Relaxed structures: Mg4Sc5Al

One point defect at a time was put into Mg4Sc5Al: Al-on-Mg antisite (8-fold site); Sc-on-Al antisite. The perfect cell has 40 atoms. Its lattice was held, and the atoms relaxed.

Mg4Sc5Al (P4/mmm), relaxed in r2SCAN+rVV10:
{"group": "P4/mmm", "cell": {"a": 3.531, "c": 17.839}, "sites": [["Al", "1d", 0.5, 0.5, 0.5], ["Mg", "2h", 0.5, 0.5, 0.1028], ["Mg", "2h", 0.5, 0.5, 0.3073], ["Sc", "1a", 0, 0, 0], ["Sc", "2g", 0, 0, 0.2055], ["Sc", "2g", 0, 0, 0.4092]]}

A neutral Al-on-Mg antisite (8-fold site) in Mg4Sc5Al (P4/mmm), 40-atom cell, relaxed in r2SCAN:
{"group": "I4mm", "cell": {"a": 7.077, "c": 35.766}, "sites": [["Al", "2a", 0, 0, 0.0008], ["Al", "2a", 0, 0, 0.1985], ["Al", "2a", 0, 0, 0.5001], ["Al", "4b", 0, 0.5, 0.0004], ["Mg", "2a", 0, 0, 0.096], ["Mg", "2a", 0, 0, 0.3016], ["Mg", "2a", 0, 0, 0.4032], ["Mg", "2a", 0, 0, 0.599], ["Mg", "2a", 0, 0, 0.6986], ["Mg", "2a", 0, 0, 0.7988], ["Mg", "2a", 0, 0, 0.9035], ["Mg", "4b", 0, 0.5, 0.0977], ["Mg", "4b", 0, 0.5, 0.1986], ["Mg", "4b", 0, 0.5, 0.3], ["Mg", "4b", 0, 0.5, 0.4034], ["Sc", "8c", 0.2431, 0.2431, 0.2481], ["Sc", "8c", 0.2434, 0.2434, 0.1491], ["Sc", "8c", 0.2486, 0.2486, 0.546], ["Sc", "8c", 0.2491, 0.2491, 0.852], ["Sc", "8c", 0.2498, 0.2498, 0.9548]]}

A neutral Al-on-Mg antisite (8-fold site) in Mg4Sc5Al (P4/mmm), 40-atom cell, relaxed in PBEsol:
{"group": "I4mm", "cell": {"a": 6.994, "c": 35.607}, "sites": [["Al", "2a", 0, 0, 0.0009], ["Al", "2a", 0, 0, 0.1985], ["Al", "2a", 0, 0, 0.5001], ["Al", "4b", 0, 0.5, 0.0004], ["Mg", "2a", 0, 0, 0.096], ["Mg", "2a", 0, 0, 0.3016], ["Mg", "2a", 0, 0, 0.4031], ["Mg", "2a", 0, 0, 0.5991], ["Mg", "2a", 0, 0, 0.6986], ["Mg", "2a", 0, 0, 0.7986], ["Mg", "2a", 0, 0, 0.9035], ["Mg", "4b", 0, 0.5, 0.0977], ["Mg", "4b", 0, 0.5, 0.1986], ["Mg", "4b", 0, 0.5, 0.2999], ["Mg", "4b", 0, 0.5, 0.4034], ["Sc", "8c", 0.2426, 0.2426, 0.2479], ["Sc", "8c", 0.2429, 0.2429, 0.1492], ["Sc", "8c", 0.2485, 0.2485, 0.546], ["Sc", "8c", 0.2489, 0.2489, 0.8519], ["Sc", "8c", 0.2497, 0.2497, 0.955]]}

A neutral Al-on-Mg antisite (8-fold site) in Mg4Sc5Al (P4/mmm), 40-atom cell, relaxed in r2SCAN+rVV10:
{"group": "I4mm", "cell": {"a": 7.061, "c": 35.678}, "sites": [["Al", "2a", 0, 0, 0.0008], ["Al", "2a", 0, 0, 0.1985], ["Al", "2a", 0, 0, 0.5001], ["Al", "4b", 0, 0.5, 0.0004], ["Mg", "2a", 0, 0, 0.096], ["Mg", "2a", 0, 0, 0.3016], ["Mg", "2a", 0, 0, 0.4032], ["Mg", "2a", 0, 0, 0.5989], ["Mg", "2a", 0, 0, 0.6986], ["Mg", "2a", 0, 0, 0.7988], ["Mg", "2a", 0, 0, 0.9035], ["Mg", "4b", 0, 0.5, 0.0977], ["Mg", "4b", 0, 0.5, 0.1986], ["Mg", "4b", 0, 0.5, 0.3], ["Mg", "4b", 0, 0.5, 0.4034], ["Sc", "8c", 0.2433, 0.2433, 0.2481], ["Sc", "8c", 0.2435, 0.2435, 0.149], ["Sc", "8c", 0.2487, 0.2487, 0.5461], ["Sc", "8c", 0.2491, 0.2491, 0.852], ["Sc", "8c", 0.2498, 0.2498, 0.9548]]}

A neutral Sc-on-Al antisite in Mg4Sc5Al (P4/mmm), 40-atom cell, relaxed in r2SCAN:
{"group": "I4/mmm", "cell": {"a": 7.077, "c": 35.766}, "sites": [["Al", "2b", 0, 0, 0.5], ["Al", "4c", 0, 0.5, 0], ["Mg", "4e", 0, 0, 0.0956], ["Mg", "4e", 0, 0, 0.1994], ["Mg", "4e", 0, 0, 0.3009], ["Mg", "4e", 0, 0, 0.401], ["Mg", "8g", 0, 0.5, 0.0976], ["Mg", "8g", 0, 0.5, 0.1992], ["Sc", "2a", 0, 0, 0], ["Sc", "8f", 0.25, 0.25, 0.25], ["Sc", "16m", 0.2423, 0.2423, 0.4537], ["Sc", "16m", 0.2499, 0.2499, 0.3516]]}

A neutral Sc-on-Al antisite in Mg4Sc5Al (P4/mmm), 40-atom cell, relaxed in PBEsol:
{"group": "I4/mmm", "cell": {"a": 6.994, "c": 35.607}, "sites": [["Al", "2b", 0, 0, 0.5], ["Al", "4c", 0, 0.5, 0], ["Mg", "4e", 0, 0, 0.0957], ["Mg", "4e", 0, 0, 0.1994], ["Mg", "4e", 0, 0, 0.3009], ["Mg", "4e", 0, 0, 0.4011], ["Mg", "8g", 0, 0.5, 0.0975], ["Mg", "8g", 0, 0.5, 0.1992], ["Sc", "2a", 0, 0, 0], ["Sc", "8f", 0.25, 0.25, 0.25], ["Sc", "16m", 0.2425, 0.2425, 0.4539], ["Sc", "16m", 0.25, 0.25, 0.1484]]}

A neutral Sc-on-Al antisite in Mg4Sc5Al (P4/mmm), 40-atom cell, relaxed in r2SCAN+rVV10:
{"group": "I4/mmm", "cell": {"a": 7.061, "c": 35.678}, "sites": [["Al", "2b", 0, 0, 0.5], ["Al", "4c", 0, 0.5, 0], ["Mg", "4e", 0, 0, 0.0956], ["Mg", "4e", 0, 0, 0.1993], ["Mg", "4e", 0, 0, 0.3009], ["Mg", "4e", 0, 0, 0.401], ["Mg", "8g", 0, 0.5, 0.0976], ["Mg", "8g", 0, 0.5, 0.1992], ["Sc", "2a", 0, 0, 0], ["Sc", "8f", 0.25, 0.25, 0.25], ["Sc", "16m", 0.2424, 0.2424, 0.4536], ["Sc", "16m", 0.2499, 0.2499, 0.3516]]}
